Relaxed structures: SnSi3C2Ge2

In SnSi3C2Ge2, one Sn atom in 4 (site 1 of 2) was replaced by Nb, In or Bi. All runs used one cell of 32 atoms, in which the atoms and the lattice relaxed.

Nb substituting for Sn (site 1 of 2) in SnSi3C2Ge2 (Pm), 1 in 4, relaxed in r2SCAN:
32
Lattice="0 -7.1802 0 -6.2554 -3.5901 -0.0168 2.0538 -3.5901 -11.8352" pbc="T T T"
Nb -3.099 -12.565 -11.631
Sn -3.143 -8.975 -11.496
Sn 0.029 -10.763 -11.345
Sn 0.029 -7.188 -11.345
Ge -3.356 -12.565 -9.029
Ge -3.266 -8.975 -8.817
Ge 0.014 -7.176 -8.749
Ge 0.014 -3.595 -8.749
Si -2.143 -10.826 -8.081
Si -2.143 -7.124 -8.081
Si 0.936 -8.975 -7.648
Si 0.941 -5.385 -7.644
Ge -2.124 -7.174 -5.755
Ge -2.124 -3.597 -5.755
C 0.895 -5.385 -5.714
C 0.908 -1.795 -5.72
Si -4.45 -10.77 -5.246
Si -4.45 -7.181 -5.246
Si -0.88 -8.975 -4.87
Si -0.898 -5.385 -4.845
Ge -4.136 -7.188 -2.959
Ge -4.136 -3.583 -2.959
C -0.987 -5.385 -2.887
C -0.955 -1.795 -2.899
Si -2.807 -8.975 -2.23
Si -0.139 -7.15 -2.221
Si -2.842 -5.385 -2.22
Si -0.139 -3.621 -2.221
C 0.014 -7.094 -0.364
C 0.014 -3.676 -0.364
C -3.056 -8.975 -0.34
C -3.035 -5.385 -0.32

Nb substituting for Sn (site 1 of 2) in SnSi3C2Ge2 (Pm), 1 in 4, relaxed in PBEsol:
32
Lattice="0 -7.1053 0 -6.2409 -3.5527 -0.0251 2.0333 -3.5527 -11.8498" pbc="T T T"
Nb -3.087 -12.434 -11.689
Sn -3.145 -8.882 -11.52
Sn 0.025 -10.655 -11.37
Sn 0.025 -7.109 -11.37
Ge -3.403 -12.434 -9.105
Ge -3.271 -8.882 -8.836
Ge 0.008 -7.098 -8.777
Ge 0.008 -3.56 -8.777
Si -2.152 -10.745 -8.084
Si -2.152 -7.018 -8.084
Si 0.921 -8.882 -7.63
Si 0.932 -5.329 -7.622
Ge -2.146 -7.099 -5.757
Ge -2.146 -3.559 -5.757
C 0.871 -5.329 -5.702
C 0.891 -1.776 -5.712
Si -4.475 -10.656 -5.265
Si -4.475 -7.107 -5.265
Si -0.875 -8.882 -4.859
Si -0.9 -5.329 -4.827
Ge -4.133 -7.117 -2.972
Ge -4.133 -3.541 -2.972
C -0.979 -5.329 -2.882
C -0.933 -1.776 -2.902
Si -2.767 -8.882 -2.235
Si -0.149 -7.075 -2.228
Si -2.815 -5.329 -2.217
Si -0.149 -3.583 -2.228
C -3.039 -8.882 -0.36
C 0.018 -7.023 -0.372
C 0.018 -3.635 -0.372
C -3.026 -5.329 -0.327

In substituting for Sn (site 1 of 2) in SnSi3C2Ge2 (Pm), 1 in 4, relaxed in r2SCAN:
32
Lattice="0 -7.1395 0 -6.295 -3.5697 -0.0371 2.0288 -3.5697 -11.8982" pbc="T T T"
In -3.188 -12.494 -11.654
Sn -3.222 -8.924 -11.622
Sn -0.006 -10.723 -11.453
Sn -0.006 -7.126 -11.453
Ge -3.365 -12.494 -8.98
Ge -3.311 -8.924 -8.922
Ge 0.001 -7.144 -8.838
Ge 0.001 -3.566 -8.838
Si -2.151 -10.743 -8.1
Si -2.151 -7.106 -8.1
Si 0.932 -8.924 -7.683
Si 0.925 -5.355 -7.695
Ge -2.154 -7.141 -5.788
C 0.882 -5.355 -5.756
Ge -2.154 -3.568 -5.788
C 0.88 -1.785 -5.752
Si -4.492 -10.709 -5.29
Si -4.492 -7.139 -5.29
Si -0.906 -8.924 -4.876
Si -0.91 -5.355 -4.865
Ge -4.195 -7.148 -2.997
Ge -4.195 -3.562 -2.997
C -0.99 -5.355 -2.905
C -0.983 -1.785 -2.934
Si -2.82 -8.924 -2.231
Si -0.151 -7.151 -2.212
Si -2.844 -5.355 -2.238
Si -0.151 -3.558 -2.212
C -3.029 -8.924 -0.368
C -0.048 -7.165 -0.384
C -3.063 -5.355 -0.352
C -0.048 -3.544 -0.384

In substituting for Sn (site 1 of 2) in SnSi3C2Ge2 (Pm), 1 in 4, relaxed in PBEsol:
32
Lattice="0 -7.0945 0 -6.284 -3.5473 -0.0395 2.0205 -3.5473 -11.8862" pbc="T T T"
In -3.178 -12.415 -11.669
Sn -3.212 -8.868 -11.617
Sn -0.003 -10.654 -11.445
Sn -0.003 -7.082 -11.445
Ge -3.392 -12.415 -8.998
Ge -3.319 -8.868 -8.917
Ge 0.006 -7.099 -8.839
Ge 0.006 -3.543 -8.839
Si -2.147 -10.687 -8.095
Si -2.147 -7.049 -8.095
Si 0.923 -8.868 -7.652
Si 0.919 -5.321 -7.665
Ge -2.166 -7.095 -5.78
Ge -2.166 -3.547 -5.78
C 0.867 -5.321 -5.734
C 0.865 -1.774 -5.73
Si -4.509 -10.642 -5.298
Si -4.509 -7.095 -5.298
Si -0.905 -8.868 -4.861
Si -0.907 -5.321 -4.845
Ge -4.184 -7.103 -3
Ge -4.184 -3.539 -3
C -0.977 -5.321 -2.893
C -0.97 -1.774 -2.925
Si -2.798 -8.868 -2.229
Si -0.155 -7.106 -2.217
Si -2.822 -5.321 -2.236
Si -0.155 -3.536 -2.217
C -3.023 -8.868 -0.366
C -0.041 -7.118 -0.385
C -3.055 -5.321 -0.352
C -0.041 -3.524 -0.385

Bi substituting for Sn (site 1 of 2) in SnSi3C2Ge2 (Pm), 1 in 4, relaxed in r2SCAN:
32
Lattice="0 -7.2335 0 -6.3229 -3.6168 0.0226 2.151 -3.6168 -11.9021" pbc="T T T"
Sn -3.087 -9.042 -11.567
Bi -3.032 -12.659 -11.491
Sn 0.125 -10.839 -11.423
Sn 0.125 -7.245 -11.423
Ge -3.295 -9.042 -8.879
Ge 0.045 -7.226 -8.808
Ge 0.045 -3.624 -8.808
Ge -3.347 -12.659 -8.673
Si -2.107 -10.835 -8.092
Si -2.107 -7.249 -8.092
Si 0.907 -9.042 -7.653
Si 0.979 -5.425 -7.702
Ge -2.121 -7.242 -5.757
C 0.928 -5.425 -5.762
Ge -2.121 -3.608 -5.757
C 0.912 -9.042 -5.733
Si -4.477 -10.849 -5.251
Si -4.477 -7.235 -5.251
Si -0.867 -9.042 -4.877
Si -0.881 -5.425 -4.893
Ge -4.154 -7.248 -2.954
Ge -4.154 -3.602 -2.954
C -0.968 -5.425 -2.915
C -0.935 -1.808 -2.937
Si -2.781 -9.042 -2.268
Si -0.116 -7.232 -2.265
Si -0.116 -3.618 -2.265
Si -2.847 -5.425 -2.246
C -0.041 -7.271 -0.409
C -0.041 -3.579 -0.409
C -2.879 -1.808 -0.387
C -3.048 -5.425 -0.333

Bi substituting for Sn (site 1 of 2) in SnSi3C2Ge2 (Pm), 1 in 4, relaxed in PBEsol:
32
Lattice="0 -7.1746 0 -6.3038 -3.5873 0.0378 2.173 -3.5873 -11.9112" pbc="T T T"
Sn -3.019 -8.968 -11.584
Bi -2.956 -12.556 -11.475
Sn 0.181 -10.749 -11.443
Sn 0.181 -7.187 -11.443
Ge -3.29 -8.968 -8.896
Ge 0.062 -7.158 -8.832
Ge 0.062 -3.604 -8.832
Ge -3.377 -12.556 -8.667
Si -2.088 -10.752 -8.086
Si -2.088 -7.185 -8.086
Si 0.99 -5.381 -7.675
Si 0.877 -8.968 -7.62
Ge -2.13 -7.183 -5.75
Ge -2.13 -3.579 -5.75
C 0.899 -8.968 -5.712
C 0.919 -5.381 -5.748
Si -4.487 -10.762 -5.25
Si -4.487 -7.175 -5.25
Si -0.853 -8.968 -4.85
Si -0.863 -5.381 -4.872
Ge -4.128 -7.189 -2.951
Ge -4.128 -3.573 -2.951
C -0.94 -5.381 -2.907
C -0.905 -1.794 -2.923
Si -2.74 -8.968 -2.268
Si -0.108 -7.17 -2.275
Si -0.108 -3.592 -2.275
Si -2.803 -5.381 -2.245
C -0.01 -7.202 -0.416
C -0.01 -3.56 -0.416
C -2.86 -1.794 -0.392
C -3.017 -5.381 -0.336
